Relaxed structures: SrCaAgBi

In SrCaAgBi, every Ca atom was replaced by Mg or Ba. Each began in the structure of SrCaAgBi, and the atoms and the lattice relaxed within its symmetry.

SrCaAgBi (F-43m), relaxed in LDA (GPAW):
{"group": "F-43m", "cell": {"a": 7.618}, "sites": [["Ag", "4c", 0.25, 0.25, 0.25], ["Bi", "4d", 0.25, 0.25, 0.75], ["Ca", "4b", 0, 0, 0.5], ["Sr", "4a", 0, 0, 0]]}

SrCaAgBi (F-43m), relaxed in SCAN (VASP):
{"group": "F-43m", "cell": {"a": 7.798}, "sites": [["Ag", "4c", 0.25, 0.25, 0.25], ["Bi", "4d", 0.25, 0.25, 0.75], ["Ca", "4b", 0, 0, 0.5], ["Sr", "4a", 0, 0, 0]]}

SrMgAgBi (F-43m), relaxed in PBEsol (VASP):
{"group": "F-43m", "cell": {"a": 7.498}, "sites": [["Ag", "4c", 0.25, 0.25, 0.25], ["Bi", "4d", 0.25, 0.25, 0.75], ["Mg", "4b", 0, 0, 0.5], ["Sr", "4a", 0, 0, 0]]}

SrMgAgBi (F-43m), relaxed in LDA (GPAW):
{"group": "F-43m", "cell": {"a": 7.393}, "sites": [["Ag", "4c", 0.25, 0.25, 0.25], ["Bi", "4d", 0.25, 0.25, 0.75], ["Mg", "4b", 0, 0, 0.5], ["Sr", "4a", 0, 0, 0]]}

SrMgAgBi (F-43m), relaxed in vdW-DF3-opt1 (Quantum ESPRESSO):
{"group": "F-43m", "cell": {"a": 7.508}, "sites": [["Ag", "4c", 0.25, 0.25, 0.25], ["Bi", "4d", 0.25, 0.25, 0.75], ["Mg", "4b", 0, 0, 0.5], ["Sr", "4a", 0, 0, 0]]}

SrMgAgBi (F-43m), relaxed in SCAN (VASP):
{"group": "F-43m", "cell": {"a": 7.547}, "sites": [["Ag", "4c", 0.25, 0.25, 0.25], ["Bi", "4d", 0.25, 0.25, 0.75], ["Mg", "4b", 0, 0, 0.5], ["Sr", "4a", 0, 0, 0]]}

SrBaAgBi (F-43m), relaxed in vdW-DF3-opt1 (Quantum ESPRESSO):
{"group": "F-43m", "cell": {"a": 8.11}, "sites": [["Ag", "4c", 0.25, 0.25, 0.25], ["Ba", "4b", 0, 0, 0.5], ["Bi", "4d", 0.25, 0.25, 0.75], ["Sr", "4a", 0, 0, 0]]}

SrBaAgBi (F-43m), relaxed in SCAN (VASP):
{"group": "F-43m", "cell": {"a": 8.187}, "sites": [["Ag", "4c", 0.25, 0.25, 0.25], ["Ba", "4b", 0, 0, 0.5], ["Bi", "4d", 0.25, 0.25, 0.75], ["Sr", "4a", 0, 0, 0]]}

SrBaAgBi (F-43m), held on the lattice of SrCaAgBi, relaxed in r2SCAN (VASP):
{"group": "F-43m", "cell": {"a": 7.845}, "sites": [["Ag", "4c", 0.25, 0.25, 0.25], ["Ba", "4b", 0, 0, 0.5], ["Bi", "4d", 0.25, 0.25, 0.75], ["Sr", "4a", 0, 0, 0]]}

SrBaAgBi (F-43m), held on the lattice of SrCaAgBi, relaxed in PBEsol (VASP):
{"group": "F-43m", "cell": {"a": 7.743}, "sites": [["Ag", "4c", 0.25, 0.25, 0.25], ["Ba", "4b", 0, 0, 0.5], ["Bi", "4d", 0.25, 0.25, 0.75], ["Sr", "4a", 0, 0, 0]]}

SrBaAgBi (F-43m), held on the lattice of SrCaAgBi, relaxed in LDA (GPAW):
{"group": "F-43m", "cell": {"a": 7.624}, "sites": [["Ag", "4c", 0.25, 0.25, 0.25], ["Ba", "4b", 0, 0, 0.5], ["Bi", "4d", 0.25, 0.25, 0.75], ["Sr", "4a", 0, 0, 0]]}

SrBaAgBi (F-43m), held on the lattice of SrCaAgBi, relaxed in vdW-DF3-opt1 (Quantum ESPRESSO):
{"group": "F-43m", "cell": {"a": 7.734}, "sites": [["Ag", "4c", 0.25, 0.25, 0.25], ["Ba", "4b", 0, 0, 0.5], ["Bi", "4d", 0.25, 0.25, 0.75], ["Sr", "4a", 0, 0, 0]]}

SrBaAgBi (F-43m), held on the lattice of SrCaAgBi, relaxed in SCAN (VASP):
{"group": "F-43m", "cell": {"a": 7.801}, "sites": [["Ag", "4c", 0.25, 0.25, 0.25], ["Ba", "4b", 0, 0, 0.5], ["Bi", "4d", 0.25, 0.25, 0.75], ["Sr", "4a", 0, 0, 0]]}
